Relaxed structures: Hg3Zn3S4Se2

In Hg3Zn3S4Se2, one Hg atom in 9 (site 2 of 3) was replaced by Li, Ga or Ag. All runs used one cell of 36 atoms, in which the atoms and the lattice relaxed.

Hg3Zn3S4Se2 (Cm), relaxed in r2SCAN:
{"group": "Cm", "cell": {"a": 15.023, "b": 4.023, "c": 9.748, "beta": 105.64}, "sites": [["Hg", "2a", 0.0405, 0.5, 0.1058], ["Hg", "2a", 0.2272, 0, 0.4621], ["Hg", "2a", 0.2814, 0, 0.0397], ["S", "2a", 0.2662, 0.5, 0.8719], ["S", "2a", 0.3345, 0.5, 0.5242], ["S", "2a", 0.4271, 0, 0.2577], ["S", "2a", 0.4816, 0, 0.8338], ["Se", "2a", 0.0901, 0, 0.5807], ["Se", "2a", 0.1559, 0, 0.1821], ["Zn", "2a", 0.1093, 0.5, 0.7316], ["Zn", "2a", 0.394, 0.5, 0.7694], ["Zn", "2a", 0.4421, 0.5, 0.391]]}

Hg3Zn3S4Se2 (Cm), relaxed in HSE06:
{"group": "Cm", "cell": {"a": 15.066, "b": 4.049, "c": 9.744, "beta": 105.51}, "sites": [["Hg", "2a", 0.0428, 0.5, 0.1065], ["Hg", "2a", 0.2277, 0, 0.4612], ["Hg", "2a", 0.2818, 0, 0.0404], ["S", "2a", 0.2657, 0.5, 0.8753], ["S", "2a", 0.333, 0.5, 0.5233], ["S", "2a", 0.4274, 0, 0.2548], ["S", "2a", 0.4811, 0, 0.8351], ["Se", "2a", 0.0906, 0, 0.5799], ["Se", "2a", 0.1557, 0, 0.1819], ["Zn", "2a", 0.1089, 0.5, 0.7313], ["Zn", "2a", 0.3933, 0.5, 0.7702], ["Zn", "2a", 0.4419, 0.5, 0.39]]}

Li substituting for Hg (site 2 of 3) in Hg3Zn3S4Se2 (Cm), 1 in 9, relaxed in r2SCAN:
36
Lattice="7.4956 -5.9447 -0.0145 7.4956 5.9447 -0.0145 -2.6061 0 9.3931" pbc="T T T"
Hg 11.451 -1.982 0.324
Hg 4.106 0.018 0.374
Hg 11.602 1.964 0.36
Hg 7.849 -3.911 0.973
Hg 7.849 -0.052 0.973
Hg 7.75 3.963 0.965
Se 1.866 -0.016 1.737
Se 9.361 1.998 1.722
Se 9.384 -1.982 1.865
S 5.737 -3.961 2.395
S 5.737 -0.003 2.395
S 5.697 3.963 2.37
Zn 5.649 -1.982 3.719
Zn 13.068 -0.004 3.653
Zn 5.573 1.986 3.668
Li 9.761 -1.982 4.369
Hg 2.242 0.092 4.394
Hg 9.737 1.889 4.379
S 3.638 -1.982 4.906
S 11.118 -0.118 4.885
S 3.623 2.1 4.899
Se 7.453 -1.982 5.358
Se -0.162 -0.002 5.427
Se 7.333 1.983 5.412
Zn 7.22 -3.915 6.797
Zn 7.22 -0.049 6.797
Zn 7.243 3.963 6.85
Zn 3.904 -1.982 7.199
Zn 11.397 -0.006 7.16
Zn 3.901 1.988 7.175
S 5.057 -3.964 7.828
S 5.057 0.001 7.828
S 5.073 3.963 7.832
S 9.205 0 8.15
S 1.72 -1.982 8.183
S 1.709 1.982 8.164

Li substituting for Hg (site 2 of 3) in Hg3Zn3S4Se2 (Cm), 1 in 9, relaxed in PBEsol:
36
Lattice="7.442 -5.9038 -0.0119 7.442 5.9038 -0.0119 -2.5844 0 9.3138" pbc="T T T"
Hg 11.397 -1.968 0.332
Hg 4.086 0.018 0.368
Hg 11.528 1.95 0.357
Hg 7.801 -3.875 0.972
Hg 7.801 -0.061 0.972
Hg 7.72 3.936 0.967
Se 1.857 -0.008 1.723
Se 9.299 1.976 1.711
Se 9.329 -1.968 1.86
S 5.662 3.936 2.342
S 5.695 -3.932 2.368
S 5.695 -0.004 2.368
Zn 12.98 -0.003 3.62
Zn 5.538 1.971 3.632
Zn 5.602 -1.968 3.683
Li 9.685 -1.968 4.343
Hg 2.233 0.092 4.349
Hg 9.675 1.876 4.337
S 11.038 -0.122 4.843
S 3.603 -1.968 4.863
S 3.596 2.09 4.855
Se 7.396 -1.968 5.312
Se -0.157 0.002 5.379
Se 7.285 1.966 5.367
Zn 7.16 -3.887 6.751
Zn 7.16 -0.049 6.751
Zn 7.185 3.936 6.797
Zn 3.87 -1.968 7.145
Zn 11.312 -0.005 7.109
Zn 3.87 1.973 7.121
S 5.015 -3.936 7.771
S 5.015 0 7.771
S 5.031 3.936 7.773
S 1.702 -1.968 8.119
S 9.135 -0.002 8.086
S 1.693 1.97 8.098

Li substituting for Hg (site 2 of 3) in Hg3Zn3S4Se2 (Cm), 1 in 9, relaxed in HSE06:
36
Lattice="7.5568 -5.9533 0.0149 7.5568 5.9533 0.0149 -2.5905 0 9.3874" pbc="T T T"
Hg 11.589 -1.984 0.382
Hg 4.155 0.014 0.394
Hg 11.712 1.97 0.409
Hg 7.934 -3.917 1.011
Hg 7.934 -0.052 1.011
Hg 7.863 3.969 1.013
Se 1.897 -0.007 1.747
Se 9.454 1.992 1.762
Se 9.475 -1.984 1.884
S 5.798 -3.966 2.383
S 5.798 -0.003 2.383
S 5.767 3.969 2.357
Zn 5.708 -1.984 3.739
Zn 13.19 -0.005 3.701
Zn 5.634 1.989 3.686
Li 9.855 -1.984 4.415
Hg 2.283 0.092 4.417
Hg 9.84 1.892 4.432
S 3.668 -1.984 4.916
S 11.215 -0.114 4.923
S 3.658 2.099 4.908
Se 7.527 -1.984 5.379
Se -0.135 -0.001 5.413
Se 7.421 1.985 5.428
Zn 7.296 -3.921 6.828
Zn 7.296 -0.048 6.828
Zn 7.318 3.969 6.877
Zn 3.954 -1.984 7.226
Zn 11.504 -0.01 7.214
Zn 3.947 1.995 7.199
S 5.118 -3.972 7.868
S 5.118 0.003 7.868
S 5.136 3.969 7.873
S 1.744 -1.984 8.213
S 9.289 0 8.211
S 1.732 1.985 8.196

Ga substituting for Hg (site 2 of 3) in Hg3Zn3S4Se2 (Cm), 1 in 9, relaxed in r2SCAN:
36
Lattice="7.4482 -6.0161 -0.0331 7.4482 6.0161 -0.0331 -2.613 0 9.4623" pbc="T T T"
Hg 11.57 2.038 0.327
Hg 11.508 -2.005 0.407
Hg 4.122 -0.033 0.36
Hg 7.713 -3.985 0.92
Hg 7.713 -0.026 0.92
Hg 7.829 4.011 0.974
Se 9.299 1.952 1.644
Se 1.851 0.053 1.677
Se 9.296 -2.005 1.904
S 5.724 4.011 2.437
S 5.665 -4.028 2.469
S 5.665 0.017 2.469
Zn 5.618 -2.005 3.668
Zn 12.97 -0.034 3.658
Zn 5.522 2.039 3.691
Ga 9.696 -2.005 4.303
Hg 2.138 -0.06 4.284
Hg 9.586 2.066 4.251
S 3.656 -2.005 4.933
S 10.927 -0.135 4.885
S 3.479 2.14 4.918
Se 7.473 -2.005 5.384
Se -0.2 -0.001 5.496
Se 7.248 2.006 5.463
Zn 7.222 -4.012 6.876
Zn 7.222 0.001 6.876
Zn 7.16 4.011 6.884
Zn 3.863 -2.005 7.233
Zn 11.284 -0.03 7.223
Zn 3.836 2.035 7.256
S 5.018 -4.01 7.801
S 5.018 0 7.801
S 5 4.011 7.868
S 1.704 -2.005 8.209
S 9.142 -0.016 8.24
S 1.694 2.021 8.274

Ga substituting for Hg (site 2 of 3) in Hg3Zn3S4Se2 (Cm), 1 in 9, relaxed in PBEsol:
36
Lattice="7.3959 -5.9867 -0.0184 7.3959 5.9867 -0.0184 -2.5764 0 9.3665" pbc="T T T"
Hg 11.492 2.017 0.337
Hg 11.445 -1.996 0.417
Hg 4.096 -0.022 0.356
Hg 7.684 -3.981 0.938
Hg 7.684 -0.01 0.938
Hg 7.783 3.991 0.975
Se 1.844 0.041 1.681
Se 9.24 1.955 1.662
Se 9.224 -1.996 1.871
S 5.629 -4.006 2.433
S 5.629 0.015 2.433
S 5.684 3.991 2.408
Zn 5.588 -1.996 3.63
Zn 12.896 -0.028 3.632
Zn 5.5 2.024 3.65
Ga 9.633 -1.996 4.272
Hg 2.154 -0.043 4.272
Hg 9.55 2.039 4.253
S 3.636 -1.996 4.893
S 10.871 -0.122 4.859
S 3.475 2.118 4.877
Se 7.407 -1.996 5.351
Se -0.187 0 5.438
Se 7.209 1.996 5.42
Zn 7.168 -3.992 6.826
Zn 7.168 0.001 6.826
Zn 7.12 3.991 6.834
Zn 3.844 -1.996 7.183
Zn 11.218 -0.027 7.181
Zn 3.822 2.022 7.199
S 4.984 -3.993 7.753
S 4.984 0.001 7.753
S 4.971 3.991 7.807
S 1.696 -1.996 8.145
S 9.081 -0.019 8.18
S 1.685 2.015 8.198

Ag substituting for Hg (site 2 of 3) in Hg3Zn3S4Se2 (Cm), 1 in 9, relaxed in r2SCAN:
36
Lattice="7.5121 -5.9715 -0.0148 7.5121 5.9715 -0.0148 -2.6122 0 9.4126" pbc="T T T"
Hg 11.485 -1.99 0.302
Hg 4.123 0.009 0.372
Hg 11.635 1.982 0.358
Hg 7.857 -3.929 0.971
Hg 7.857 -0.052 0.971
Hg 7.776 3.981 0.986
Se 1.863 -0.003 1.719
Se 9.375 1.994 1.704
Se 9.401 -1.99 1.829
S 5.75 -3.976 2.4
S 5.75 -0.005 2.4
S 5.699 3.981 2.379
Zn 13.13 -0.004 3.646
Zn 5.641 -1.99 3.705
Zn 5.618 1.994 3.661
Hg 9.734 1.94 4.34
Ag 9.792 -1.99 4.418
Hg 2.222 0.05 4.355
S 3.644 -1.99 4.917
S 11.189 -0.021 4.917
S 3.677 2.012 4.932
Se 7.394 -1.99 5.409
Se -0.157 0 5.442
Se 7.355 1.991 5.427
Zn 7.234 -3.951 6.833
Zn 7.234 -0.03 6.833
Zn 7.254 3.981 6.864
Zn 3.909 -1.99 7.218
Zn 11.424 -0.003 7.208
Zn 3.912 1.994 7.222
S 5.063 -3.978 7.845
S 5.063 -0.003 7.845
S 5.077 3.981 7.848
S 1.722 -1.99 8.195
S 9.228 0.007 8.164
S 1.716 1.984 8.179

Ag substituting for Hg (site 2 of 3) in Hg3Zn3S4Se2 (Cm), 1 in 9, relaxed in PBEsol:
36
Lattice="7.4489 -5.9329 -0.0125 7.4489 5.9329 -0.0125 -2.5876 0 9.3319" pbc="T T T"
Hg 11.414 -1.978 0.311
Hg 4.096 0.008 0.367
Hg 11.544 1.97 0.354
Hg 7.799 -3.897 0.968
Hg 7.799 -0.058 0.968
Hg 7.729 3.955 0.983
Se 1.849 0.001 1.706
Se 9.298 1.976 1.693
Se 9.331 -1.978 1.829
S 5.7 -3.949 2.373
S 5.7 -0.006 2.373
S 5.652 3.955 2.353
Zn 13.018 -0.002 3.614
Zn 5.569 1.98 3.626
Zn 5.599 -1.978 3.667
Hg 2.213 0.044 4.315
Hg 9.662 1.933 4.303
Ag 9.715 -1.978 4.376
S 3.614 -1.978 4.875
S 11.082 -0.031 4.872
S 3.633 2.008 4.885
Se 7.349 -1.978 5.358
Se -0.155 0.002 5.394
Se 7.294 1.976 5.382
Zn 7.169 -3.924 6.782
Zn 7.169 -0.031 6.782
Zn 7.185 3.955 6.809
Zn 3.874 -1.978 7.164
Zn 11.323 -0.003 7.151
Zn 3.874 1.981 7.164
S 5.016 -3.953 7.784
S 5.016 -0.003 7.784
S 5.027 3.955 7.787
S 1.702 -1.978 8.131
S 9.145 0.005 8.105
S 1.696 1.972 8.117

Ag substituting for Hg (site 2 of 3) in Hg3Zn3S4Se2 (Cm), 1 in 9, relaxed in HSE06:
36
Lattice="7.5672 -5.9878 0.0142 7.5672 5.9878 0.0142 -2.5951 0 9.4081" pbc="T T T"
Hg 11.623 -1.996 0.372
Hg 4.158 0.011 0.391
Hg 11.725 1.985 0.405
Hg 7.933 -3.946 1.007
Hg 7.933 -0.045 1.007
Hg 7.892 3.992 1.03
Se 1.888 0.008 1.737
Se 9.474 -1.996 1.832
Se 9.455 1.987 1.751
S 5.801 -3.987 2.388
S 5.801 -0.005 2.388
S 5.774 3.992 2.373
Zn 5.695 -1.996 3.724
Zn 13.246 -0.001 3.695
Zn 5.679 1.997 3.681
Ag 9.88 -1.996 4.42
Hg 2.27 0.058 4.378
Hg 9.837 1.938 4.392
S 3.665 -1.996 4.928
S 3.714 2.019 4.944
S 11.281 -0.023 4.959
Se 7.463 -1.996 5.424
Se -0.126 0.002 5.433
Se 7.441 1.994 5.447
Zn 7.304 -3.958 6.861
Zn 7.304 -0.034 6.861
Zn 7.324 3.992 6.892
Zn 3.951 -1.996 7.247
Zn 11.521 -0.006 7.266
Zn 3.954 2.002 7.252
S 5.116 -3.99 7.883
S 5.116 -0.002 7.883
S 5.135 3.992 7.892
S 1.74 -1.996 8.234
S 9.303 0.003 8.23
S 1.736 1.993 8.216
